Relaxed structures: Ti2Si

In Ti2Si, every Ti atom was replaced by Sc, Zr or Mo. Each began in the structure of Ti2Si, and the atoms and the lattice relaxed within its symmetry.

Ti2Si (P-62m), relaxed in optB86b-vdW (VASP):
{"group": "P-62m", "cell": {"a": 6.856, "c": 3.444}, "sites": [["Si", "1a", 0, 0, 0], ["Si", "2d", "1/3", "2/3", 0.5], ["Ti", "3f", 0, 0.4025, 0], ["Ti", "3g", 0, 0.7401, 0.5]]}

Ti2Si (P-62m), relaxed in OFR2 (VASP):
{"group": "P-62m", "cell": {"a": 6.835, "c": 3.441}, "sites": [["Si", "1a", 0, 0, 0], ["Si", "2d", "1/3", "2/3", 0.5], ["Ti", "3f", 0, 0.4026, 0], ["Ti", "3g", 0, 0.7409, 0.5]]}

Sc2Si (P-62m), relaxed in r2SCAN (our DFT code):
{"group": "P-62m", "cell": {"a": 7.338, "c": 3.899}, "sites": [["Sc", "3f", 0, 0.4, 0], ["Sc", "3g", 0, 0.7367, 0.5], ["Si", "1a", 0, 0, 0], ["Si", "2d", "1/3", "2/3", 0.5]]}

Sc2Si (P-62m), relaxed in PBEsol (our DFT code):
{"group": "P-62m", "cell": {"a": 7.286, "c": 3.832}, "sites": [["Sc", "3f", 0, 0.4009, 0], ["Sc", "3g", 0, 0.7362, 0.5], ["Si", "1a", 0, 0, 0], ["Si", "2d", "1/3", "2/3", 0.5]]}

Sc2Si (P-62m), relaxed in optB86b-vdW (VASP):
{"group": "P-62m", "cell": {"a": 7.309, "c": 3.862}, "sites": [["Sc", "3f", 0, 0.4008, 0], ["Sc", "3g", 0, 0.7362, 0.5], ["Si", "1a", 0, 0, 0], ["Si", "2d", "1/3", "2/3", 0.5]]}

Sc2Si (P-62m), relaxed in OFR2 (VASP):
{"group": "P-62m", "cell": {"a": 7.308, "c": 3.877}, "sites": [["Sc", "3f", 0, 0.4002, 0], ["Sc", "3g", 0, 0.737, 0.5], ["Si", "1a", 0, 0, 0], ["Si", "2d", "1/3", "2/3", 0.5]]}

Zr2Si (P-62m), relaxed in optB86b-vdW (VASP):
{"group": "P-62m", "cell": {"a": 7.354, "c": 3.765}, "sites": [["Si", "1a", 0, 0, 0], ["Si", "2d", "1/3", "2/3", 0.5], ["Zr", "3f", 0, 0.4048, 0], ["Zr", "3g", 0, 0.7428, 0.5]]}

Zr2Si (P-62m), relaxed in OFR2 (VASP):
{"group": "P-62m", "cell": {"a": 7.34, "c": 3.762}, "sites": [["Si", "1a", 0, 0, 0], ["Si", "2d", "1/3", "2/3", 0.5], ["Zr", "3f", 0, 0.4047, 0], ["Zr", "3g", 0, 0.7434, 0.5]]}

Mo2Si (P-62m), relaxed in optB86b-vdW (VASP):
{"group": "P-62m", "cell": {"a": 6.92, "c": 3.167}, "sites": [["Mo", "3f", 0, 0.3953, 0], ["Mo", "3g", 0, 0.7323, 0.5], ["Si", "1a", 0, 0, 0], ["Si", "2d", "1/3", "2/3", 0.5]]}

Mo2Si (P-62m), relaxed in OFR2 (VASP):
{"group": "P-62m", "cell": {"a": 6.884, "c": 3.161}, "sites": [["Mo", "3f", 0, 0.3955, 0], ["Mo", "3g", 0, 0.7327, 0.5], ["Si", "1a", 0, 0, 0], ["Si", "2d", "1/3", "2/3", 0.5]]}

Sc2Si (P-62m), held on the lattice of Ti2Si, relaxed in r2SCAN (our DFT code):
{"group": "P-62m", "cell": {"a": 6.861, "c": 3.457}, "sites": [["Sc", "3f", 0, 0.4001, 0], ["Sc", "3g", 0, 0.729, 0.5], ["Si", "1a", 0, 0, 0], ["Si", "2d", "1/3", "2/3", 0.5]]}

Sc2Si (P-62m), held on the lattice of Ti2Si, relaxed in PBEsol (our DFT code):
{"group": "P-62m", "cell": {"a": 6.826, "c": 3.418}, "sites": [["Sc", "3f", 0, 0.3996, 0], ["Sc", "3g", 0, 0.7279, 0.5], ["Si", "1a", 0, 0, 0], ["Si", "2d", "1/3", "2/3", 0.5]]}

Sc2Si (P-62m), held on the lattice of Ti2Si, relaxed in optB86b-vdW (VASP):
{"group": "P-62m", "cell": {"a": 6.856, "c": 3.444}, "sites": [["Sc", "3f", 0, 0.3996, 0], ["Sc", "3g", 0, 0.7283, 0.5], ["Si", "1a", 0, 0, 0], ["Si", "2d", "1/3", "2/3", 0.5]]}

Sc2Si (P-62m), held on the lattice of Ti2Si, relaxed in OFR2 (VASP):
{"group": "P-62m", "cell": {"a": 6.835, "c": 3.44}, "sites": [["Sc", "3f", 0, 0.3997, 0], ["Sc", "3g", 0, 0.7292, 0.5], ["Si", "1a", 0, 0, 0], ["Si", "2d", "1/3", "2/3", 0.5]]}
